Relaxed structures: TiIrSi

The amount of Hf in TiIrSi was varied, by putting it in place of one Ti atom in cells of 24 and 12 atoms. In each cell the atoms and the lattice relaxed.

Hf substituting for Ti in TiIrSi (Pnma), 12.5% Hf, relaxed in r2SCAN (VASP):
24
Lattice="-6.2955 3.8668 -0.0058 6.2955 3.8668 0.0058 -0.0067 -3.8668 -7.2285" pbc="T T T"
Ir -2.191 0.967 -6.776
Ir 4.124 0.967 -6.754
Si 1.695 0.967 -6.372
Si -4.579 0.967 -6.307
Ti -0.138 -0.997 -5.935
Ti -0.138 2.931 -5.935
Ti 2.998 2.848 -4.932
Ti -3.297 2.952 -4.937
Si -1.396 0.967 -4.565
Si 4.861 0.967 -4.482
Ir 0.976 0.967 -4.091
Ir 0.984 4.833 -4.037
Ir -0.997 -0.956 -3.172
Ir -0.997 2.889 -3.172
Si -4.901 2.934 -2.727
Si 1.394 2.866 -2.722
Hf -3.013 0.967 -2.307
Ti 3.289 0.967 -2.31
Ti 0.156 0.967 -1.265
Ti 0.126 4.833 -1.304
Si -1.688 2.919 -0.867
Si 4.607 2.881 -0.861
Ir -4.125 2.918 -0.459
Ir 2.17 2.882 -0.454

Hf substituting for Ti in TiIrSi (Pnma), 12.5% Hf, relaxed in PBEsol (VASP):
24
Lattice="-6.245 3.856 -0.0069 6.245 3.856 0.0069 -0.008 -3.856 -7.2054" pbc="T T T"
Ir -2.174 0.964 -6.77
Ir 4.09 0.964 -6.742
Si -4.556 0.964 -6.285
Si 1.674 0.964 -6.34
Ti -0.141 -0.99 -5.91
Ti -0.141 2.918 -5.91
Ti -3.273 2.932 -4.922
Ti 2.972 2.852 -4.915
Si -1.402 0.964 -4.556
Si 4.808 0.964 -4.474
Ir 0.962 0.964 -4.068
Ir 0.97 4.82 -4.017
Ir -0.987 -0.955 -3.17
Ir -0.987 2.883 -3.17
Si -4.85 2.927 -2.715
Si 1.395 2.857 -2.708
Hf -2.985 0.964 -2.304
Ti 3.263 0.964 -2.299
Ti 0.158 0.964 -1.267
Ti 0.128 4.82 -1.303
Si -1.663 2.909 -0.87
Si 4.582 2.875 -0.863
Ir -4.093 2.909 -0.447
Ir 2.152 2.875 -0.44

Hf substituting for Ti in TiIrSi (Pnma), 25% Hf, relaxed in r2SCAN (VASP):
12
Lattice="0 -3.878 0 -6.3219 0 -0.01 -0.0116 0 -7.2505" pbc="T T T"
Ir -2.206 -2.909 -6.782
Si -4.62 -2.909 -6.365
Ti -0.131 -0.97 -5.961
Ti -3.313 -0.97 -4.978
Si -1.403 -2.909 -4.564
Ir -5.337 -2.909 -4.082
Ir -1.015 -0.97 -3.188
Si -4.96 -0.97 -2.736
Hf -3.025 -2.909 -2.316
Ti -6.181 -2.909 -1.28
Si -1.67 -0.97 -0.844
Ir -4.14 -0.97 -0.467

Hf substituting for Ti in TiIrSi (Pnma), 25% Hf, relaxed in PBEsol (VASP):
12
Lattice="0 -3.8661 0 -6.2758 0 -0.0118 -0.0137 0 -7.2274" pbc="T T T"
Ir -2.189 -2.9 -6.776
Si -4.593 -2.9 -6.337
Ti -0.136 -0.967 -5.934
Ti -3.291 -0.967 -4.957
Si -1.409 -2.9 -4.556
Ir -5.308 -2.9 -4.064
Ir -1.005 -0.967 -3.185
Si -4.913 -0.967 -2.725
Hf -3.001 -2.9 -2.315
Ti -6.132 -2.9 -1.284
Si -1.648 -0.967 -0.848
Ir -4.112 -0.967 -0.454
